Relaxed structures: Ru2Co3

In Ru2Co3, a fraction x of the Co atoms was replaced by Ni. Every composition used one cell of 10 atoms with 6 of these sites, and the atoms and the lattice relaxed.

Ru2Co3 (C2/m), spin-polarized, relaxed in PBEsol:
{"group": "C2/m", "cell": {"a": 4.477, "b": 2.578, "c": 10.332, "beta": 98.32}, "sites": [["Co", "2a", 0, 0, 0], ["Co", "4i", 0.1037, 0.5, 0.8112], ["Ru", "4i", 0.2015, 0, 0.6061]]}

Ru2Co3 (C2/m), spin-polarized, relaxed in r2SCAN (doubtful):
{"group": "C2/m", "cell": {"a": 4.522, "b": 2.612, "c": 10.473, "beta": 98.26}, "sites": [["Co", "2a", 0, 0, 0], ["Co", "4i", 0.1033, 0.5, 0.8098], ["Ru", "4i", 0.2011, 0, 0.6043]]}

Ru2CoNi2 (C2/m), spin-polarized, relaxed in PBEsol:
{"group": "C2/m", "cell": {"a": 4.475, "b": 2.586, "c": 10.356, "beta": 98.25}, "sites": [["Co", "2a", 0, 0, 0], ["Ni", "4i", 0.103, 0.5, 0.8102], ["Ru", "4i", 0.2015, 0, 0.6039]]}

Ru2CoNi2 (C2/m), spin-polarized, relaxed in r2SCAN (doubtful):
{"group": "C2/m", "cell": {"a": 4.495, "b": 2.594, "c": 10.461, "beta": 98.27}, "sites": [["Co", "2a", 0, 0, 0], ["Ni", "4i", 0.1034, 0.5, 0.8097], ["Ru", "4i", 0.2011, 0, 0.6037]]}

Ru4CoNi5 (P2/m), spin-polarized, relaxed in r2SCAN (doubtful):
{"group": "P2/m", "cell": {"a": 4.515, "b": 2.596, "c": 10.41, "beta": 98.62}, "sites": [["Co", "1e", 0.5, 0.5, 0], ["Ni", "1a", 0, 0, 0], ["Ni", "2m", 0.3926, 0, 0.1898], ["Ni", "2n", 0.1058, 0.5, 0.8112], ["Ru", "2m", 0.2019, 0, 0.6051], ["Ru", "2n", 0.2981, 0.5, 0.3971]]}

Ru4CoNi5 (P2/m), spin-polarized, relaxed in HSEsol (doubtful):
{"group": "P2/m", "cell": {"a": 4.501, "b": 2.572, "c": 10.488, "beta": 98.95}, "sites": [["Co", "1e", 0.5, 0.5, 0], ["Ni", "1a", 0, 0, 0], ["Ni", "2m", 0.3977, 0, 0.1914], ["Ni", "2n", 0.1016, 0.5, 0.8083], ["Ru", "2m", 0.2042, 0, 0.6011], ["Ru", "2n", 0.2972, 0.5, 0.3998]]}

Ru2Ni3 (C2/m), spin-polarized, relaxed in PBEsol:
{"group": "C2/m", "cell": {"a": 4.482, "b": 2.587, "c": 10.306, "beta": 98.3}, "sites": [["Ni", "2a", 0, 0, 0], ["Ni", "4i", 0.1029, 0.5, 0.8091], ["Ru", "4i", 0.2014, 0, 0.6047]]}

Ru2Ni3 (C2/m), spin-polarized, relaxed in r2SCAN (doubtful):
{"group": "C2/m", "cell": {"a": 4.502, "b": 2.6, "c": 10.389, "beta": 98.3}, "sites": [["Ni", "2a", 0, 0, 0], ["Ni", "4i", 0.1031, 0.5, 0.8102], ["Ru", "4i", 0.2016, 0, 0.6042]]}

Ru2Ni3 (C2/m), spin-polarized, relaxed in HSEsol (doubtful):
{"group": "C2/m", "cell": {"a": 4.518, "b": 2.604, "c": 10.331, "beta": 98.44}, "sites": [["Ni", "2a", 0, 0, 0], ["Ni", "4i", 0.1038, 0.5, 0.8101], ["Ru", "4i", 0.201, 0, 0.6017]]}
